Pd2AgSn (Pmmm)

Pd2AgSn was built from Pd2CuSn (Pmma) by relaxing it anew from a structure of space group Pmmm, then replacing Cu by Ag.

VASP relaxed the cell in r2SCAN, with PBE PAW potentials (Pd, Ag, Sn_d), a 500 eV cutoff, Gaussian smearing of 0.1 eV. A copy was also relaxed with PBEsol (VASP) and the machine-learned potential PET-MAD-S 1.6.

Computing times, on virtual CPUs of a shared Intel Xeon server
Method | k-points | One run
r2SCAN (VASP) | 9×4×4 | 6.6 min on 16 CPUs
PBEsol (VASP) | 9×4×4 | 3.1 min on 8 CPUs
r2SCAN-L (VASP) | 9×4×4 | 3.2 min on 16 CPUs
TPSS (VASP) | 9×4×4 | 7.3 min on 16 CPUs
PET-MAD-S 1.6 | n/a | under 1 s on 1 CPU
One run is the wall time to compute the 16-atom cell from scratch, at fixed geometry with those k-points, plus any analysis of its bands, orbitals and charges, which differs between methods.

Optical values are for the mean permittivity over polarisations, from direct transitions, broadened by 0.1 eV or more, and lack excitons, local fields and phonons. They have a k-mesh of their own (12×6×6), which can leave them a few per cent off. Free electrons have Gaussian fillings of 0.2 eV here, and an assumed damping of 0.1 eV. In tests on known metals, the reflectance of orange or red light was typically 5 points off, but up to 30 in coloured ones such as copper and gold. In tests on known crystals, the index and extinction at 193 nm were typically 0.1 off, and at times 0.6. The density of states is a broadened average over interpolated bands, and can be 20% or more from the value at the Fermi level itself.

{"space_group": "Pmmm (No. 47)", "abc_angstrom": [3.996, 8.044, 8.395], "angles": [90, 90, 90], "sites": [["Ag", "1c", 0, 0, 0.5], ["Ag", "1e", 0, 0.5, 0], ["Ag", "2p", 0.5, 0.253, 0.5], ["Pd", "1a", 0, 0, 0], ["Pd", "1g", 0, 0.5, 0.5], ["Pd", "2o", 0.5, 0.248, 0], ["Pd", "2s", 0.5, 0, 0.2493], ["Pd", "2t", 0.5, 0.5, 0.251], ["Sn", "4u", 0, 0.2495, 0.2386]]}

At 0 K, PET-MAD-S 1.6 finds no imaginary vibration in a supercell of 32 atoms.

Property | r2SCAN | PBEsol | PET-MAD-S 1.6
Formation energy (eV/atom) | −0.299 | −0.349 | −0.299
Volume per atom (Å³) | 16.86 | 16.38 | 16.91
Reflectance at 589 nm (%) | 62.4 | 61.7 | n/a
Refractive index at 589 nm | 2.23 | 2.41 | n/a
Extinction coefficient at 193 nm | 1.65 | 1.75 | n/a
Bulk modulus (GPa) | n/a | n/a | 114
Density of states within 0.4 eV of E_F (states/eV per atom) | 0.46 | 0.47 | n/a

It has no band gap in r2SCAN.